CaMgNiGa2 (P4/mmm)

CaMgNiGa2 was derived from CaMgCoGa2 (P4/mmm) by replacing Co by Ni.

Method
Structure relaxed by PBEsol in the program VASP. Also run on that structure: TASK (VASP). Relaxed separately: the machine-learned potential PET-OMat-S.

Computing times, on virtual CPUs of a shared Intel Xeon server
Method | k-points | One run
PBEsol (VASP) | 8×8×8 | not given
r2SCAN (GPAW) | 8×8×8 | 2.9 min on 8 CPUs
TASK (VASP) | 8×8×8 | not given
PET-OMat-S | n/a | under 1 s on 1 CPU
One run is the wall time to compute the 5-atom cell from scratch, at fixed geometry with those k-points, plus any analysis of its bands, orbitals and charges, which differs between methods.

A machine-learned potential finds that this structure, once disturbed, distorts and gains at least 61 meV per atom. The properties listed below are for a state with no moment on Ni. TASK is a meta-GGA for band gaps, whose exchange depends strongly on the kinetic energy density, with LDA correlation. The density of states is a broadened average over interpolated bands, and can be 20% or more from the value at the Fermi level itself.

Properties
Property | PBEsol | PET-OMat-S | TASK
Formation energy (eV/atom) | −0.296 | −0.270 | n/a
Volume per atom (Å³) | 19.66 | 20.38 | n/a
Bulk modulus (GPa) | n/a | 57 | n/a
Density of states at E_F (states/eV per atom) | 0.51 | n/a | 0.38

It has no band gap in PBEsol, and the states at the Fermi level are mainly Ni d and Ga p.

Stability
At 0 K, PET-OMat-S finds it unstable, with imaginary vibration at the zone centre (down to 27i cm⁻¹).

Structure
The crystal is tetragonal (P4/mmm). Its primitive cell in JSON:
{"lattice_angstrom": [[4.571, 0.0, 0.0], [0.0, 4.571, 0.0], [0.0, 0.0, 4.7055]], "species": ["Mg", "Ca", "Ni", "Ga", "Ga"], "fractional": [[0.5, 0.5, 0.0], [0.0, 0.0, 0.0], [0.5, 0.5, 0.5], [0.0, 0.5, 0.5], [0.5, 0.0, 0.5]]}